Computed properties of Ca2TiPbO6 (Amm2)

Ca2TiPbO6 was derived from Ba2TiPbO6 (Cm; itself made from BaTiO3 by substitution) by replacing Ba by Ca.

How was it computed?
VASP relaxed the cell in r2SCAN, with PBE PAW potentials (O, Ca_sv, Ti_sv, Pb_d), a 520 eV cutoff, Gaussian smearing of 0.02 eV. That geometry also served for PBEsol+U (Quantum ESPRESSO; U = 2.5 eV on Ti 3d with atomic projectors). A copy was also relaxed with PBE (VASP).

Computing times, on virtual CPUs of a shared server
Method | k-points | One run
r2SCAN (VASP) | 6×6×3 | not given
PBE (VASP) | 6×6×3 | not given
PBEsol+U (Quantum ESPRESSO) | 6×6×3 | 4 min on 1 CPU
One run is the wall time to compute the 10-atom cell from scratch, at fixed geometry with those k-points, plus any analysis of its bands, orbitals and charges, which differs between methods.

A machine-learned potential finds that this structure, once disturbed, distorts and gains at least 127 meV per atom. Spin-orbit coupling is left out of the properties listed below, though the crystal holds Pb.

Where are the atoms?
The crystal is orthorhombic (Amm2). Its primitive cell in fractional coordinates:
a, b, c = 4.165, 4.165, 7.932 Å; α, β, γ = 90°, 90°, 87.17°
O 0.0148 0.5793 0.2471
O 0.5793 0.0148 0.2471
O 0.5404 0.5404 0.5152
O 0.0296 0.5352 0.7471
O 0.5352 0.0296 0.7471
O 0.5404 0.5404 0.9791
Ti 0.467 0.467 0.7471
Ca 0.9229 0.9229 0.9802
Ca 0.9229 0.9229 0.514
Pb 0.5054 0.5054 0.2471

What does the calculation predict?
Method | Band gap (eV) | Formation energy (eV/atom) | Volume per atom (Å³) | Harmonic-mean electron mass (m_e)
r2SCAN | 1.39 | −2.559 | 13.74 | n/a
PBE | 0.65 | −2.308 | 14.49 | 0.548
PBEsol+U | 1.05 | n/a | n/a | n/a

In r2SCAN the gap is indirect; the valence edge is mainly O p; the conduction edge is mainly Pb s, O p and Ti d. mBJ in the program VASP has no result, as it failed a test of convergence.

What is known of its stability?
At 0 K, the machine-learned potential SevenNet-l3i5 finds it unstable, with imaginary vibration at the zone centre (down to 84i cm⁻¹).